Relaxed structures: Cu4Al3

The amount of Zn in Cu4Al3 was varied, by putting it in place of one Cu atom (next to 7 Al and 7 Cu) in cells of 28 and 14 atoms. In each cell the atoms and the lattice relaxed.

Cu4Al3 (R-3), relaxed in HSE06:
{"group": "R-3", "cell": {"a": 11.063, "c": 5.125}, "sites": [["Al", "18f", 0.0474, 0.8138, 0.6785], ["Cu", "3a", 0, 0, 0], ["Cu", "3b", 0, 0, 0.5], ["Cu", "18f", 0.0494, 0.8055, 0.1756]]}

Zn substituting for Cu (next to 7 Al and 7 Cu) in Cu4Al3 (R-3), 6.25% Zn, relaxed in PBEsol:
28
Lattice="5.335 -3.2999 3.254 -5.4762 -3.2012 3.5746 0.156 -6.4598 -3.3759" pbc="T T T"
Cu 0.134 -6.503 -3.328
Cu 0.051 -6.467 -0.783
Al 1.601 -8.278 0.029
Al 0.77 -4.226 0.074
Al -2.209 -6.864 0.251
Cu 2.427 -6.002 0.711
Cu -0.742 -8.828 0.781
Cu 1.64 -1.951 0.825
Cu 3.053 -10.211 0.925
Cu -1.573 -4.503 0.881
Cu -4.623 -7.336 1.054
Al 3.9 -7.942 1.567
Al -0.729 -2.211 1.587
Al 0.748 -10.633 1.769
Al -3.129 -9.247 1.774
Cu -0.011 -6.467 1.767
Al 3.141 -3.744 1.758
Al -3.864 -5.104 1.861
Cu 4.632 -5.676 2.327
Cu -1.557 -11.052 2.606
Cu 1.611 -8.378 2.567
Cu 0.716 -4.066 2.59
Zn -3.116 -2.745 2.582
Cu -2.415 -6.988 2.772
Al 2.211 -6.013 3.204
Al -0.746 -8.74 3.342
Al -1.539 -4.731 3.413
Cu -0.026 -6.527 4.33

Zn substituting for Cu (next to 7 Al and 7 Cu) in Cu4Al3 (R-3), 6.25% Zn, relaxed in r2SCAN:
28
Lattice="5.4651 -3.2279 3.3049 -5.4911 -3.12 3.4475 0.1063 -6.4209 -3.4445" pbc="T T T"
Cu 0.056 -6.401 -0.879
Al 1.626 -8.196 -0.042
Al 0.801 -4.168 0.026
Cu -0.036 -0.024 0.024
Al -2.235 -6.784 0.08
Cu -0.735 -8.698 0.715
Cu 2.456 -5.939 0.729
Cu 3.137 -10.088 0.816
Cu -1.563 -4.474 0.806
Cu 1.652 -1.879 0.826
Cu -4.644 -7.246 0.887
Al 3.988 -7.829 1.544
Al -0.725 -2.198 1.596
Al 0.799 -10.489 1.654
Al -3.113 -9.098 1.666
Cu 0.034 -6.373 1.673
Al -3.898 -5.016 1.731
Al 3.201 -3.674 1.715
Cu 4.723 -5.571 2.382
Cu -1.53 -10.896 2.455
Cu 1.661 -8.246 2.492
Zn -3.147 -2.689 2.542
Cu -2.367 -6.843 2.606
Cu 0.795 -4.03 2.551
Al 2.318 -5.928 3.222
Al -0.709 -8.606 3.269
Al -1.504 -4.606 3.34
Cu 0.042 -6.388 4.233

Zn substituting for Cu (next to 7 Al and 7 Cu) in Cu4Al3 (R-3), 6.25% Zn, relaxed in HSE06:
28
Lattice="5.4704 -3.2819 3.3476 -5.5266 -3.2037 3.5122 0.0959 -6.4843 -3.4287" pbc="T T T"
Cu 0.04 -6.481 -0.839
Al 1.608 -8.298 0.028
Cu -0.027 -0.033 0.028
Al 0.786 -4.224 0.053
Al -2.256 -6.877 0.152
Cu -0.773 -8.832 0.775
Cu 2.452 -6.011 0.755
Cu -1.591 -4.527 0.849
Cu 3.118 -10.223 0.905
Cu 1.66 -1.924 0.859
Cu -4.687 -7.361 0.954
Al 3.975 -7.939 1.605
Al -0.731 -2.231 1.619
Al 0.766 -10.638 1.738
Al -3.161 -9.251 1.74
Cu 0.014 -6.473 1.736
Al -3.928 -5.117 1.807
Al 3.208 -3.732 1.764
Cu 4.719 -5.661 2.428
Cu -1.572 -11.066 2.559
Cu 1.645 -8.379 2.59
Cu 0.777 -4.085 2.599
Zn -3.161 -2.749 2.572
Cu -2.405 -6.979 2.697
Al 2.299 -6.017 3.266
Al -0.739 -8.752 3.359
Al -1.527 -4.715 3.404
Cu 0.027 -6.516 4.32

Zn substituting for Cu (next to 7 Al and 7 Cu) in Cu4Al3 (R-3), 12.5% Zn, relaxed in PBEsol:
14
Lattice="0.3681 -0.3242 -5.1401 -0.2927 6.473 -1.3131 5.7596 -3.7599 -2.3091" pbc="T T T"
Cu 5.766 2.433 -8.679
Al 5.156 0.254 -7.277
Zn 2.7 -0.086 -6.119
Cu 5.626 2.489 -6.103
Cu 1.76 4.239 -5.918
Al 4.412 -2.074 -5.586
Al 3.325 2.369 -5.038
Cu 4.913 0.346 -4.662
Cu 0.937 2.049 -4.172
Al 2.452 0.099 -3.581
Al 1.547 4.314 -3.332
Cu 4.153 -1.726 -3.014
Cu 3.039 2.381 -2.489
Al 0.711 2.188 -1.558
